Relaxed structures: BaInAuGe2

In BaInAuGe2, one Ge atom in 10 was replaced by Ga, Sn or Bi. All runs used one cell of 25 atoms, in which the atoms and the lattice relaxed.

BaInAuGe2 (I4mm), relaxed in PBEsol:
{"group": "I4mm", "cell": {"a": 4.735, "c": 10.675}, "sites": [["Au", "2a", 0, 0, 0.3599], ["Ba", "2a", 0, 0, 0.001], ["Ge", "4b", 0, 0.5, 0.2557], ["In", "2a", 0, 0, 0.6157]]}

Ga substituting for Ge in BaInAuGe2 (I4mm), 1 in 10, relaxed in r2SCAN:
25
Lattice="2.3785 -7.175 5.4088 -2.3785 7.175 5.4088 -7.1452 -2.3949 -5.4088" pbc="T T T"
Ba -7.14 -2.401 -5.372
Ge -4.741 -2.355 -2.651
Ge -7.096 0.004 -2.654
Au -7.129 -2.391 -1.537
Ba -4.765 -4.786 -0.014
Ba -4.768 0.004 0.037
In -2.358 -7.172 1.225
In -2.388 -2.406 1.284
In -7.143 2.389 1.283
In -2.375 2.404 1.284
Ge -2.371 -4.826 2.757
Ge -4.812 -2.401 2.755
Ge -0.004 -2.408 2.779
Ge -7.167 -0.041 2.758
Ge -2.381 -0.001 2.758
Ge -4.759 2.406 2.779
Au -4.765 -4.786 3.901
Au -0.005 -4.802 3.923
Au -4.779 -0.006 3.872
Au -4.757 4.8 3.923
Ba -2.389 -2.409 5.377
Ba -2.373 2.407 5.377
In -0.027 -0.005 6.634
Ge -0.013 -2.351 8.165
Ga -2.381 -0.001 8.206

Ga substituting for Ge in BaInAuGe2 (I4mm), 1 in 10, relaxed in PBEsol:
25
Lattice="2.3515 -7.0986 5.3677 -2.3515 7.0986 5.3677 -7.0612 -2.3684 -5.3677" pbc="T T T"
Ba -7.057 -2.373 -5.326
Ge -4.687 -2.338 -2.63
Ge -7.019 0.005 -2.631
Au -7.047 -2.363 -1.52
Ba -4.708 -4.734 0.001
Ba -4.711 0.003 0.042
In -2.325 -7.096 1.205
In -2.359 -2.377 1.255
In -7.06 2.364 1.251
In -2.348 2.376 1.255
Ge -2.346 -4.767 2.737
Ge -4.75 -2.375 2.737
Ge -7.082 -0.031 2.737
Ge -2.354 -0.001 2.739
Ge -0.002 -2.378 2.76
Ge -4.706 2.376 2.76
Au -4.722 -0.007 3.848
Au -4.708 -4.734 3.872
Au -0.006 -4.742 3.892
Au -4.701 4.741 3.892
Ba -2.36 -2.381 5.35
Ba -2.347 2.38 5.35
In -0.031 -0.004 6.572
Ge -0.01 -2.333 8.104
Ga -2.354 -0.001 8.149

Sn substituting for Ge in BaInAuGe2 (I4mm), 1 in 10, relaxed in r2SCAN:
25
Lattice="2.4041 -7.2189 5.4142 -2.4041 7.2189 5.4142 -7.2089 -2.4052 -5.4142" pbc="T T T"
Ba -7.192 -2.42 -5.37
Ge -4.792 -2.391 -2.656
Ge -7.205 0.013 -2.639
Au -7.197 -2.395 -1.551
Ba -4.806 -4.812 -0.012
Ba -4.824 0.015 0.044
In -2.473 -7.211 1.21
In -7.138 -2.413 1.21
In -2.408 -2.418 1.295
In -7.21 2.407 1.272
In -2.398 2.418 1.295
Ge -2.402 -4.833 2.771
Ge -4.81 -2.417 2.775
Ge 0.005 -2.38 2.751
Ge -7.223 -0.014 2.758
Ge -2.403 0 2.766
Ge -4.812 2.38 2.751
Au -4.806 -4.812 3.903
Au -4.819 -0.01 3.863
Au 0.003 -4.702 3.95
Au -4.809 4.702 3.95
Ba -2.406 -2.417 5.384
Ba -2.401 2.417 5.384
Ge 0 -2.385 8.185
Sn -2.403 0 8.204

Sn substituting for Ge in BaInAuGe2 (I4mm), 1 in 10, relaxed in PBEsol:
25
Lattice="2.3774 -7.1416 5.368 -2.3774 7.1416 5.368 -7.1299 -2.3798 -5.368" pbc="T T T"
Ba -7.115 -2.395 -5.315
Ge -4.741 -2.367 -2.631
Ge -7.128 0.014 -2.611
Au -7.12 -2.367 -1.535
Ba -4.753 -4.76 -0.001
Ba -4.769 0.016 0.053
In -2.447 -7.134 1.187
In -7.059 -2.387 1.187
In -7.13 2.381 1.245
In -2.385 -2.39 1.266
In -2.369 2.39 1.266
Ge 0.003 -2.347 2.725
Ge -7.143 -0.012 2.737
Ge -2.377 0 2.744
Ge -4.757 2.348 2.725
Ge -2.376 -4.778 2.75
Ge -4.755 -2.393 2.757
Au -4.764 -0.012 3.833
Au -4.753 -4.76 3.871
Au 0.002 -4.644 3.913
Au -4.755 4.645 3.913
Ba -2.378 -2.389 5.351
Ba -2.375 2.389 5.351
Ge 0 -2.363 8.118
Sn -2.377 0 8.137

Bi substituting for Ge in BaInAuGe2 (I4mm), 1 in 10, relaxed in r2SCAN:
25
Lattice="2.4164 -7.2723 5.3958 -2.4164 7.2723 5.3958 -7.2489 -2.424 -5.3958" pbc="T T T"
Ge -4.836 -2.444 -2.64
Ge -7.291 0.018 -2.612
Au -7.25 -2.393 -1.536
Ba -4.833 -4.848 -0.006
Ba -4.863 0.016 0.033
Ba -9.635 4.833 0.033
In -2.553 -7.269 1.227
In -7.112 -2.427 1.227
In -7.249 2.424 1.248
In -2.424 -2.428 1.277
In -2.409 2.428 1.277
Ge 0.008 -2.321 2.705
Ge -4.841 2.321 2.705
Ge -2.422 -4.836 2.762
Ge -4.79 -2.442 2.783
Ge -7.246 0.02 2.756
Ge -2.416 0 2.753
Au -4.833 -4.848 3.865
Au 0.002 -4.598 3.929
Au -4.831 -0.031 3.86
Au -4.835 4.598 3.929
Ba -2.413 -2.433 5.383
Ba -2.42 2.433 5.383
Ge 0.005 -2.437 8.158
Bi -2.416 0 8.209

Bi substituting for Ge in BaInAuGe2 (I4mm), 1 in 10, relaxed in PBEsol:
25
Lattice="2.3866 -7.201 5.3528 -2.3866 7.201 5.3528 -7.1589 -2.4 -5.3528" pbc="T T T"
Ba -7.129 -2.417 -5.308
Ge -4.772 -2.417 -2.619
Ge -7.198 0.019 -2.585
Au -7.159 -2.367 -1.521
Ba -4.772 -4.8 0.002
Ba -4.803 0.017 0.045
In -2.522 -7.197 1.202
In -7.023 -2.404 1.202
In -7.159 2.401 1.224
In -2.397 -2.401 1.252
In -2.376 2.401 1.252
Ge -2.389 -4.789 2.74
Ge 0.006 -2.297 2.684
Ge -7.16 0.017 2.734
Ge -2.386 0 2.732
Ge -4.779 2.297 2.684
Ge -4.733 -2.419 2.768
Au -4.772 -4.8 3.838
Au -4.772 -0.033 3.832
Au 0.001 -4.556 3.895
Au -4.774 4.556 3.895
Ba -2.382 -2.409 5.347
Ba -2.391 2.409 5.347
Ge 0.002 -2.412 8.092
Bi -2.386 0 8.149
